Trigonal Ru7PtNi2 from first principles

The starting structure is that of Ru (P6_3/mmc), with 1/5 of the Ru replaced by Ni and 1/10 of the Ru replaced by Pt in one ordered arrangement.

Method
We optimised the atoms and lattice with plane-wave r2SCAN in our DFT code, keeping the symmetry. We then ran the hybrid HSE06 (our DFT code) on the result. For comparison we relaxed it with the machine-learned potential PET-OMat-S.

Computing times, on virtual CPUs of a shared AMD EPYC server
Method | k-points | One run
r2SCAN (our DFT code) | 15×15×2 | 2.2 min on 1 CPU
r2SCAN (VASP) | 15×15×2 | not given
TM (VASP) | 15×15×2 | not given
r2SCAN (our DFT code, second run) | 15×15×2 | 62 s on 1 CPU
HSE06 (our DFT code) | 14×14×2 | 2.3 min on 12 CPUs
PET-OMat-S | n/a | under 1 s on 1 CPU
One run is the wall time to compute the 10-atom cell from scratch, at fixed geometry with those k-points, plus any analysis of its bands, orbitals and charges, which differs between methods.

The properties listed below are for a state with no moment on Ni. HSE06 tends to make a metal's bands too wide and its moments too large, so a GGA is often nearer to measurement. The density of states is a broadened average over interpolated bands, and can be 20% or more from the value at the Fermi level itself.

Structure
The crystal is trigonal (P3m1). Its primitive cell in extended XYZ format, in Å:
10
Lattice="2.6913 0 0 -1.3456 2.3307 0 0 0 21.0402" pbc="T T T"
Ni 1.346 0.777 1.19
Ni 1.346 0.777 5.166
Ru 0 0 3.175
Ru 0 0 7.206
Ru 1.346 0.777 9.314
Ru 0 0 11.45
Ru 1.346 0.777 13.541
Ru 1.346 0.777 18.14
Ru 0 0 20.183
Pt 0 0 15.836

Properties
Property | Method and value
Formation energy (eV/atom) | r2SCAN gives 0.090, PET-OMat-S gives 0.074
Volume per atom (Å³) | r2SCAN gives 13.20, PET-OMat-S gives 13.49
Bulk modulus (GPa) | PET-OMat-S gives 264
Density of states at E_F (states/eV per atom) | r2SCAN gives 1.02, HSE06 gives 0.73

It has no band gap in r2SCAN, and the states at the Fermi level are mainly Ru d and Ni d. It has none in HSE06 either.

Stability
At 0 K, PET-OMat-S finds no imaginary vibration at the zone centre. In r2SCAN it is unstable against its elements.